Relaxed structures: Cu2SO5

In Cu2SO5, one O atom in 20 (site 3 of 4) was replaced by N, F or P. All runs used one cell of 32 atoms, in which the atoms and the lattice relaxed.

Cu2SO5 (C2/m), spin-polarized, relaxed in r2SCAN:
{"group": "C2/m", "cell": {"a": 9.362, "b": 6.277, "c": 7.671, "beta": 122.4}, "sites": [["Cu", "4e", 0.25, 0.25, 0], ["Cu", "4i", 0.069, 0, 0.2191], ["O", "4i", 0.1509, 0, 0.0233], ["O", "4i", 0.2014, 0.5, 0.2219], ["O", "4i", 0.2053, 0.5, 0.5431], ["O", "8j", 0.011, 0.3074, 0.7488], ["S", "4i", 0.1015, 0.5, 0.3164]]}

Cu2SO5 (C2/m), spin-polarized, relaxed in PBEsol (doubtful):
{"group": "C2/m", "cell": {"a": 9.364, "b": 6.301, "c": 7.739, "beta": 123.21}, "sites": [["Cu", "4e", 0.25, 0.25, 0], ["Cu", "4i", 0.0792, 0, 0.2178], ["O", "4i", 0.1501, 0, 0.0194], ["O", "4i", 0.1945, 0.5, 0.2212], ["O", "4i", 0.1966, 0.5, 0.5409], ["O", "8j", 0.0202, 0.3052, 0.7528], ["S", "4i", 0.0935, 0.5, 0.3128]]}

Cu2SO5 (C2/m), spin-polarized, relaxed in HSE06:
{"group": "C2/m", "cell": {"a": 9.444, "b": 6.343, "c": 7.799, "beta": 123.37}, "sites": [["Cu", "4e", 0.25, 0.25, 0], ["Cu", "4i", 0.0727, 0, 0.2164], ["O", "4i", 0.1509, 0, 0.021], ["O", "4i", 0.2039, 0.5, 0.5394], ["O", "4i", 0.206, 0.5, 0.2293], ["O", "8j", 0.0085, 0.31, 0.7545], ["S", "4i", 0.1032, 0.5, 0.3148]]}

Cu2SO5 (C2/m), spin-polarized, relaxed in CAM-B3LYP:
{"group": "C2/m", "cell": {"a": 9.416, "b": 6.341, "c": 7.774, "beta": 123.2}, "sites": [["Cu", "4e", 0.25, 0.25, 0], ["Cu", "4i", 0.0724, 0, 0.2166], ["O", "4i", 0.1508, 0, 0.0208], ["O", "4i", 0.2048, 0.5, 0.2264], ["O", "4i", 0.2053, 0.5, 0.5384], ["O", "8j", 0.0084, 0.3103, 0.7546], ["S", "4i", 0.1031, 0.5, 0.3141]]}

N substituting for O (site 3 of 4) in Cu2SO5 (C2/m), 1 in 20, spin-polarized, relaxed in r2SCAN:
32
Lattice="0 -6.1712 0 0.8927 3.0856 6.4717 -9.5174 0 -0.4127" pbc="T T T"
Cu -7.136 -4.634 -0.278
Cu -7.136 -1.537 -0.278
O -3.451 -3.086 -0.143
O -8.178 0 -0.115
O -8.378 -3.086 1.036
O -3.678 0 0.995
Cu -5.052 -3.086 1.141
O -5.78 -4.979 1.354
O -5.78 -1.192 1.354
Cu -0.381 0 1.527
S -4.948 0 1.725
O -0.963 -4.277 1.78
O -0.963 -1.894 1.78
S -0.153 -3.086 2.159
O -3.858 -3.086 2.653
O -8.791 0 2.764
O -4.778 0 3.179
O 0.027 -3.086 3.62
S -3.724 -3.086 4.117
S -8.397 0 4.166
O -2.917 -1.897 4.52
O -7.557 -1.186 4.475
O -7.557 1.186 4.475
O -2.917 1.897 4.52
Cu -8.319 -3.086 4.748
Cu -3.598 0 4.727
O -5.029 -3.086 4.792
N -0.199 0 5.464
O -5.216 0 6.023
Cu -1.392 -1.474 6.175
Cu -1.392 1.474 6.175
O -0.407 -3.086 6.312

N substituting for O (site 3 of 4) in Cu2SO5 (C2/m), 1 in 20, spin-polarized, relaxed in PBEsol (doubtful):
32
Lattice="0 -6.0876 0 1.1236 3.0438 6.4808 -9.6028 0 -0.7411" pbc="T T T"
Cu -7.215 -4.558 -0.551
Cu -7.215 -1.53 -0.551
O -8.244 0 -0.365
O -1.273 0 -0.075
O -3.635 0 0.585
O -8.314 -3.044 0.801
Cu -5.049 -3.044 0.852
O -5.726 -4.902 1.088
O -5.726 -1.186 1.088
S -4.886 0 1.433
Cu -0.295 0 1.632
O -0.839 -4.233 1.885
O -0.839 -1.855 1.885
S -0.016 -3.044 2.258
O -3.805 -3.044 2.373
O -8.761 0 2.533
O -4.582 0 2.863
O 0.182 -3.044 3.726
S -3.687 -3.044 3.85
S -8.453 0 3.972
O -2.875 -1.865 4.287
O -7.562 -1.184 4.266
O -7.562 1.184 4.266
O -2.875 1.865 4.287
Cu -8.149 -3.044 4.462
O -5.02 -3.044 4.503
Cu -3.409 0 4.453
O -5.031 0 5.742
N -0.028 0 5.744
O -2.37 0 6.112
Cu -1.203 -1.488 6.217
Cu -1.203 1.488 6.217

N substituting for O (site 3 of 4) in Cu2SO5 (C2/m), 1 in 20, spin-polarized, relaxed in HSE06:
32
Lattice="0 -6.2456 0 0.7302 3.1228 6.5146 -9.5606 0 -0.1706" pbc="T T T"
Cu -7.154 -4.694 -0.096
Cu -7.154 -1.552 -0.096
O -3.443 -3.123 -0.033
O -8.206 0 0.057
O -3.765 0 1.218
O -8.453 -3.123 1.306
Cu -5.021 -3.123 1.265
O -5.856 -5.051 1.504
O -5.856 -1.194 1.504
Cu -0.368 0 1.494
O -0.983 -4.315 1.722
O -0.983 -1.93 1.722
S -5.051 0 1.895
S -0.196 -3.123 2.131
O -3.911 -3.123 2.822
O -8.926 0 3.033
O -4.934 0 3.349
O -0.084 -3.123 3.591
S -3.828 -3.123 4.283
S -8.538 0 4.426
O -3.044 -1.929 4.697
O -7.719 -1.186 4.747
O -7.719 1.186 4.747
O -3.044 1.929 4.697
O -5.14 -3.123 4.916
Cu -3.821 0 4.929
Cu -8.564 -3.123 5.014
N -0.319 0 5.441
O -5.404 0 6.242
Cu -1.596 -1.504 6.307
Cu -1.596 1.504 6.307
O -0.609 -3.123 6.364

F substituting for O (site 3 of 4) in Cu2SO5 (C2/m), 1 in 20, spin-polarized, relaxed in r2SCAN:
32
Lattice="0 -6.3049 0 0.5975 3.1524 6.584 -9.4034 0 0.0085" pbc="T T T"
Cu -7.032 -4.755 0.07
Cu -2.456 -4.767 0.089
Cu -7.032 -1.55 0.07
Cu -2.456 -1.538 0.089
O -8.103 0 0.106
O -3.419 -3.152 0.197
O -8.533 -3.152 1.299
Cu -0.226 0 1.351
Cu -4.939 -3.152 1.503
O -3.737 0 1.538
O -5.846 -5.097 1.743
O -1.2 -4.371 1.664
O -1.2 -1.934 1.664
O -5.846 -1.208 1.743
S -0.398 -3.152 2.022
S -5.06 0 2.16
O -8.432 0 2.9
O -3.829 -3.152 3.088
O -0.223 -3.152 3.478
O -5.01 0 3.63
S -8.171 0 4.31
S -3.75 -3.152 4.555
O -7.573 -1.219 4.812
O -7.573 1.219 4.812
O -2.959 -1.94 4.965
F -0.219 0 4.951
O -2.959 1.94 4.965
Cu -8.684 -3.152 5.159
O -5.06 -3.152 5.203
Cu -3.931 0 5.226
O -0.785 -3.152 6.431
O -5.446 0 6.519

F substituting for O (site 3 of 4) in Cu2SO5 (C2/m), 1 in 20, spin-polarized, relaxed in PBEsol (doubtful):
32
Lattice="0 -6.3064 0 0.5401 3.1532 6.586 -9.4145 0 0.0915" pbc="T T T"
Cu -7.036 -4.755 0.115
Cu -2.455 -4.762 0.123
Cu -7.036 -1.551 0.115
Cu -2.455 -1.544 0.123
O -8.092 0 0.137
O -3.425 -3.153 0.227
Cu -0.161 0 1.309
O -8.575 -3.153 1.407
Cu -4.934 -3.153 1.57
O -3.706 0 1.647
O -1.253 -4.385 1.651
O -1.253 -1.922 1.651
O -5.834 -5.089 1.768
O -5.834 -1.218 1.768
S -0.446 -3.153 2.021
S -5.057 0 2.214
O -8.404 0 2.926
O -3.813 -3.153 3.153
O -0.321 -3.153 3.49
O -5.084 0 3.697
S -8.233 0 4.361
S -3.774 -3.153 4.628
F -0.31 0 4.834
O -7.658 -1.228 4.898
O -7.658 1.228 4.898
O -2.979 -1.927 5.052
O -2.979 1.927 5.052
Cu -8.783 -3.153 5.247
O -5.097 -3.153 5.255
Cu -4.046 0 5.294
O -0.859 -3.153 6.45
O -5.521 0 6.587

P substituting for O (site 3 of 4) in Cu2SO5 (C2/m), 1 in 20, spin-polarized, relaxed in r2SCAN:
32
Lattice="0 -6.2042 0 0.845 3.1021 6.681 -9.8279 0 -0.3155" pbc="T T T"
O -8.302 0 -0.103
O -1.126 0 0.098
O -3.161 -3.102 0.323
Cu -2.196 -4.725 0.368
Cu -2.196 -1.479 0.368
O -5.775 -5.026 1.051
Cu -5.426 -3.102 1.146
O -5.775 -1.178 1.051
O -3.657 0 1.31
O -8.564 -3.102 1.507
Cu 0.116 0 1.589
S -5.091 0 1.675
O -0.842 -4.316 2.033
O -0.842 -1.889 2.033
S -0.056 -3.102 2.44
O -4.26 -3.102 2.69
O -8.448 0 2.763
O -5.285 0 3.116
O -0.019 -3.102 3.922
S -4.231 -3.102 4.167
S -8.663 0 4.254
O -3.462 -1.92 4.643
Cu -3.838 0 4.562
O -3.462 1.92 4.643
O -5.585 -3.102 4.727
O -7.882 -1.195 4.823
O -7.882 1.195 4.823
Cu -8.596 -3.102 5.04
P -1.765 0 5.49
O -5.407 0 6.105
Cu -6.447 -1.546 6.255
Cu -6.447 1.546 6.255

P substituting for O (site 3 of 4) in Cu2SO5 (C2/m), 1 in 20, spin-polarized, relaxed in PBEsol:
32
Lattice="0 -6.1948 0 0.819 3.0974 6.7222 -9.7908 0 -0.2839" pbc="T T T"
O -8.265 0 -0.078
O -1.128 0 0.072
Cu -2.181 -4.719 0.376
O -3.143 -3.097 0.36
Cu -2.181 -1.476 0.376
O -5.711 -5.014 1.039
O -5.711 -1.181 1.039
Cu -5.397 -3.097 1.166
O -3.58 0 1.34
O -8.45 -3.097 1.596
Cu 0.118 0 1.592
S -5.031 0 1.682
O -0.79 -4.315 1.985
O -0.79 -1.88 1.985
S -0.011 -3.097 2.433
O -4.25 -3.097 2.732
O -8.452 0 2.849
O -5.253 0 3.128
O -0.053 -3.097 3.924
S -4.244 -3.097 4.214
S -8.73 0 4.332
Cu -3.905 0 4.647
O -3.469 -1.909 4.708
O -3.469 1.909 4.708
O -5.613 -3.097 4.763
O -7.975 -1.193 4.963
O -7.975 1.193 4.963
Cu -8.603 -3.097 5.094
P -1.817 0 5.544
O -5.414 0 6.146
Cu -6.446 -1.546 6.305
Cu -6.446 1.546 6.305

P substituting for O (site 3 of 4) in Cu2SO5 (C2/m), 1 in 20, spin-polarized, relaxed in HSE06:
32
Lattice="0 -6.2131 0 0.7747 3.1066 6.7636 -10.0192 0 -0.1919" pbc="T T T"
O -8.453 0 -0.028
O -1.113 0 0.156
O -3.194 -3.107 0.396
Cu -2.177 -4.718 0.452
Cu -2.177 -1.495 0.452
O -5.903 -5.039 1.112
O -5.903 -1.175 1.112
Cu -5.597 -3.107 1.226
O -3.796 0 1.349
Cu -9.832 0 1.404
S -5.212 0 1.722
O -8.752 -3.107 1.765
O -0.827 -4.317 2.087
O -0.827 -1.896 2.087
S -0.065 -3.107 2.52
O -4.481 -3.107 2.801
O -8.608 0 2.92
O -5.402 0 3.158
O -0.088 -3.107 3.996
S -4.394 -3.107 4.267
S -8.89 0 4.395
O -3.617 -1.922 4.704
Cu -4.035 0 4.657
O -3.617 1.922 4.704
O -5.716 -3.107 4.88
O -8.127 -1.192 4.99
O -8.127 1.192 4.99
Cu -8.876 -3.107 5.249
P -1.943 0 5.651
O -5.633 0 6.269
Cu -6.662 -1.559 6.375
Cu -6.662 1.559 6.375

P substituting for O (site 3 of 4) in Cu2SO5 (C2/m), 1 in 20, spin-polarized, relaxed in CAM-B3LYP:
32
Lattice="0 -6.2017 0 0.7817 3.1009 6.7645 -10.0408 0 -0.1995" pbc="T T T"
O -8.473 0 -0.039
O -1.104 0 0.163
O -3.203 -3.101 0.401
Cu -2.174 -4.71 0.471
Cu -2.174 -1.492 0.471
O -5.929 -5.028 1.114
O -5.929 -1.174 1.114
Cu -5.627 -3.101 1.226
O -3.826 0 1.326
Cu -9.839 0 1.398
S -5.234 0 1.714
O -8.779 -3.101 1.754
O -0.824 -4.309 2.098
O -0.824 -1.892 2.098
S -0.063 -3.101 2.528
O -4.52 -3.101 2.801
O -8.607 0 2.898
O -5.406 0 3.15
O -0.073 -3.101 4
S -4.395 -3.101 4.261
S -8.876 0 4.375
O -3.615 -1.913 4.675
Cu -4.071 0 4.663
O -3.615 1.913 4.675
O -5.697 -3.101 4.908
O -8.105 -1.195 4.958
O -8.105 1.195 4.958
Cu -8.901 -3.101 5.255
P -1.986 0 5.666
O -5.644 0 6.268
Cu -6.675 -1.558 6.361
Cu -6.675 1.558 6.361
